Trigonal Cs3RbLi2In2Cl12 from first principles

Cs3RbLi2In2Cl12 was built from Cs2LiInCl6 (R-3m) by replacing 25% of the Cs by Rb in an ordered pattern.

Method
The geometry is from r2SCAN (VASP, 520 eV cutoff) under symmetry constraints. Single-point runs followed with the hybrid HSE06@PBE (GPAW). Values from PBEsol (VASP) and the machine-learned potential SevenNet-0 follow a separate relaxation.

Computing times, on virtual CPUs of a shared Intel Xeon server
Method | k-points | One run
r2SCAN (VASP) | 4×4×4 | not given
r2SCAN (GPAW) | 4×4×4 | 36 min on 8 CPUs
PBEsol (VASP) | 4×4×4 | not given
HSE06@PBE (GPAW) | 2×2×2 | 4.9 min on 6 CPUs
SevenNet-0 | n/a | under 1 s on 1 CPU
One run is the wall time to compute the 20-atom cell from scratch, at fixed geometry with those k-points, plus any analysis of its bands, orbitals and charges, which differs between methods.

Properties
Property | r2SCAN | HSE06@PBE | PBEsol | SevenNet-0
Band gap (eV) | 3.99 | 4.74 | 3.35 | n/a
Formation energy (eV/atom) | −1.944 | n/a | −1.714 | −1.730
Volume per atom (Å³) | 27.83 | n/a | 27.08 | 29.32
Bulk modulus (GPa) | n/a | n/a | n/a | 15
Harmonic-mean electron mass (m_e) | 0.848 | n/a | 0.721 | n/a
Harmonic-mean hole mass (m_e) | 1.67 | n/a | 1.55 | n/a

In r2SCAN the gap is direct; the valence edge is mainly Cl p; the conduction edge is mainly In s and Cl p.

Stability
At 0 K, SevenNet-0 finds no imaginary vibration in a supercell of 80 atoms.

Structure
The crystal is trigonal, R3m (No. 160, hexagonal axes), with a = 7.300 Å, c = 36.184 Å. Its sites are Li 3a (0, 0, 0.4124), 3a (0, 0, 0.5878); Cl 9b (0.1635, 0.3269, 0.0401), 9b (0.5041, 0.0083, 0.2924), 9b (0.0139, 0.5069, 0.1251), 9b (0.1740, 0.3480, 0.2088); In 3a (0, 0, 0.9998), 3a (0, 0, 0.5002); Rb 3a (0, 0, 0.8748); Cs 3a (0, 0, 0.7097), 3a (0, 0, 0.1261), 3a (0, 0, 0.2899).